Relaxed structures: Hf2CSn

One point defect at a time was put into Hf2CSn: Sn vacancy; Hf vacancy; N interstitial. The perfect cell has 32 atoms. Its lattice was held, and the atoms relaxed.

A neutral Sn vacancy in Hf2CSn (P63/mmc), 32-atom cell, relaxed in PBEsol (VASP):
{"group": "P-6m2", "cell": {"a": 6.6, "c": 14.357}, "sites": [["C", "2h", "1/3", "2/3", 0.2541], ["C", "6n", 0.3339, 0.167, 0.2511], ["Hf", "2g", 0, 0, 0.1659], ["Hf", "2i", "2/3", "1/3", 0.3352], ["Hf", "6n", 0.1645, 0.3291, 0.3355], ["Hf", "6n", 0.5, 0, 0.1664], ["Sn", "1e", "2/3", "1/3", 0], ["Sn", "3j", 0.1663, 0.3326, 0], ["Sn", "3k", 0.0033, 0.5016, 0.5]]}

A neutral Hf vacancy in Hf2CSn (P63/mmc), 32-atom cell, relaxed in PBEsol (VASP):
{"group": "P3m1", "cell": {"a": 6.6, "c": 14.357}, "sites": [["C", "1b", "1/3", "2/3", 0.0027], ["C", "1b", "1/3", "2/3", 0.5012], ["C", "3d", 0.334, 0.167, 0.5002], ["C", "3d", 0.3472, 0.1736, 0.9965], ["Hf", "1a", 0, 0, 0.4161], ["Hf", "1c", "2/3", "1/3", 0.5855], ["Hf", "1c", "2/3", "1/3", 0.9107], ["Hf", "3d", 0.0013, 0.5006, 0.416], ["Hf", "3d", 0.1625, 0.3249, 0.9199], ["Hf", "3d", 0.1666, 0.3333, 0.585], ["Hf", "3d", 0.5023, 0.0046, 0.0832], ["Sn", "1a", 0, 0, 0.7514], ["Sn", "1c", "2/3", "1/3", 0.2498], ["Sn", "3d", 0.0036, 0.5018, 0.7509], ["Sn", "3d", 0.1629, 0.3259, 0.2476]]}

A neutral N interstitial in Hf2CSn (P63/mmc), 32-atom cell, relaxed in PBEsol (VASP):
{"group": "P3m1", "cell": {"a": 6.6, "c": 14.357}, "sites": [["C", "1b", "1/3", "2/3", 0.5058], ["C", "1b", "1/3", "2/3", 0.9928], ["C", "3d", 0.3323, 0.1662, 0.9966], ["C", "3d", 0.3324, 0.1662, 0.5054], ["Hf", "1a", 0, 0, 0.0817], ["Hf", "1a", 0, 0, 0.418], ["Hf", "1c", "2/3", "1/3", 0.5913], ["Hf", "1c", "2/3", "1/3", 0.9127], ["Hf", "3d", 0.0085, 0.5042, 0.0786], ["Hf", "3d", 0.1653, 0.3307, 0.9112], ["Hf", "3d", 0.1668, 0.3335, 0.5881], ["Hf", "3d", 0.5042, 0.0085, 0.4191], ["N", "1c", "2/3", "1/3", 0.3538], ["Sn", "1a", 0, 0, 0.7493], ["Sn", "1c", "2/3", "1/3", 0.2184], ["Sn", "3d", 0.0011, 0.5005, 0.7507], ["Sn", "3d", 0.1671, 0.3342, 0.248]]}
